Relaxed structures: TlBi2Cl7

One point defect at a time was put into TlBi2Cl7: Cl vacancy (site 2 of 7); Cl vacancy (site 5 of 7); Tl vacancy. The perfect cell has 40 atoms. Its lattice was held, and the atoms relaxed.

TlBi2Cl7 (P-1), relaxed in PBEsol:
{"group": "P-1", "cell": {"a": 7.018, "b": 8.614, "c": 10.68, "alpha": 75.29, "beta": 72.16, "gamma": 72.38}, "sites": [["Bi", "2i", 0.3206, 0.6245, 0.1674], ["Bi", "2i", 0.4188, 0.2546, 0.5363], ["Cl", "2i", 0.082, 0.2558, 0.7933], ["Cl", "2i", 0.1781, 0.356, 0.3678], ["Cl", "2i", 0.2637, 0.4749, 0.9916], ["Cl", "2i", 0.2893, 0.8535, 0.3162], ["Cl", "2i", 0.3022, 0.9514, 0.6175], ["Cl", "2i", 0.3281, 0.875, 0.9732], ["Cl", "2i", 0.357, 0.5473, 0.649], ["Tl", "2i", 0.0414, 0.1665, 0.1238]]}

A neutral Cl vacancy (site 2 of 7) in TlBi2Cl7 (P-1), 40-atom cell, spin-polarized, relaxed in PBEsol:
39
Lattice="-4.4386 8.1946 0.0144 -3.7541 1.7739 10.0073 9.5978 8.2419 0.0175" pbc="T T T"
Cl 2.096 12.68 0.042
Cl -0.438 4.252 0.142
Cl 7.761 9.221 0.281
Cl 0.654 9.368 0.295
Tl -3.334 9.702 1.184
Tl 3.59 10.026 1.451
Bi 4.489 5.637 1.602
Bi -2.584 5.31 1.656
Cl 4.609 14.614 2.089
Cl 2.057 6.486 2.21
Cl 5.379 7.734 3.08
Cl -1.811 7.509 3.192
Cl 2.185 12.585 3.507
Cl -0.138 4.333 3.558
Cl 5.983 11.689 3.664
Cl 1.52 9.393 3.793
Cl -5.103 9.228 3.854
Bi 3.126 15.096 4.629
Bi 0.418 7.011 4.676
Bi -1.628 2.996 5.354
Bi 0.653 11.333 5.488
Cl -4.487 6.245 6.23
Cl 6.703 8.883 6.203
Cl 2.469 6.399 6.29
Cl -0.554 8.916 6.27
Cl -0.99 5.627 6.541
Cl 1.636 13.847 6.526
Cl 3.397 10.61 6.81
Cl -3.796 10.653 6.845
Cl -3.071 3.478 7.993
Cl -0.627 11.803 8.008
Bi 4.074 12.647 8.296
Bi -3.054 12.837 8.335
Tl 0.371 16.603 8.691
Tl -2.466 8.403 8.884
Cl -6.226 8.82 9.744
Cl 0.657 9.085 9.748
Cl -0.69 5.757 9.984
Cl 1.902 13.801 9.95

A neutral Cl vacancy (site 5 of 7) in TlBi2Cl7 (P-1), 40-atom cell, spin-polarized, relaxed in PBEsol:
39
Lattice="-4.4386 8.1946 0.0144 -3.7541 1.7739 10.0073 9.5978 8.2419 0.0175" pbc="T T T"
Cl -0.405 4.092 0.164
Cl 0.959 9.36 0.226
Cl 7.504 9.227 0.274
Tl -3.367 9.619 1.265
Tl 3.94 9.711 1.257
Bi -2.485 5.434 1.618
Bi 4.344 5.489 1.689
Cl 4.761 14.886 1.938
Cl 1.853 6.411 2.052
Cl 5.272 7.452 3.067
Cl -1.753 7.528 3.23
Cl 2.216 12.438 3.257
Cl -0.178 4.277 3.592
Cl 5.905 12.083 3.706
Cl 1.794 9.307 3.776
Cl -1.182 11.915 3.837
Cl -1.606 0.952 4.56
Bi 0.609 7.039 4.627
Bi 3.621 14.384 4.551
Bi 0.804 11.274 5.419
Bi -1.698 3.336 5.482
Cl -0.474 9 6.143
Cl 2.567 6.624 6.326
Cl 1.789 13.892 6.388
Cl -0.858 5.843 6.624
Cl -4.44 6.571 6.733
Cl 3.147 10.623 6.788
Cl -3.938 10.762 6.891
Cl -0.501 11.894 7.833
Cl -3.294 3.195 7.972
Bi 3.985 12.74 8.36
Bi -2.986 12.907 8.376
Tl 4.712 8.491 8.645
Tl -2.517 8.348 8.755
Cl -5.962 8.906 9.697
Cl 0.483 8.878 9.66
Cl -0.71 5.425 9.929
Cl 1.919 13.99 9.864
Cl -1.631 14.548 10.01

A neutral Tl vacancy in TlBi2Cl7 (P-1), 40-atom cell, spin-polarized, relaxed in PBEsol:
39
Lattice="-4.4386 8.1946 0.0144 -3.7541 1.7739 10.0073 9.5978 8.2419 0.0175" pbc="T T T"
Cl -0.543 4.385 0.083
Cl 2.108 12.509 0.068
Cl 0.745 9.195 0.246
Cl 7.569 9.37 0.308
Tl 3.67 9.778 1.201
Bi 4.397 5.334 1.642
Bi -2.652 5.396 1.782
Cl 4.531 14.681 2.047
Cl 2.015 6.398 2.091
Cl -1.825 7.49 3.244
Cl 5.288 7.545 3.167
Cl -0.219 4.289 3.498
Cl 2.414 12.518 3.54
Cl 5.921 11.876 3.712
Cl -5.29 9.239 3.797
Cl 1.857 9.238 3.835
Cl -1.029 11.769 3.798
Bi 0.494 6.891 4.627
Bi 3.043 15.135 4.602
Bi -1.629 3.004 5.355
Bi 0.934 11.188 5.398
Cl -0.409 8.86 6.188
Cl 6.501 8.906 6.205
Cl 2.454 6.333 6.299
Cl -4.576 6.473 6.407
Cl -0.989 5.6 6.501
Cl 1.621 13.811 6.522
Cl -3.876 10.562 6.82
Cl 3.233 10.62 6.938
Cl -3.237 3.586 7.944
Cl -0.603 11.681 7.923
Bi 3.913 12.982 8.328
Bi -2.998 12.737 8.361
Tl -2.255 8.301 8.761
Tl 5.28 9.407 8.872
Cl 0.688 8.867 9.764
Cl -6.267 8.969 9.775
Cl 1.837 13.929 9.92
Cl -0.698 5.573 9.958
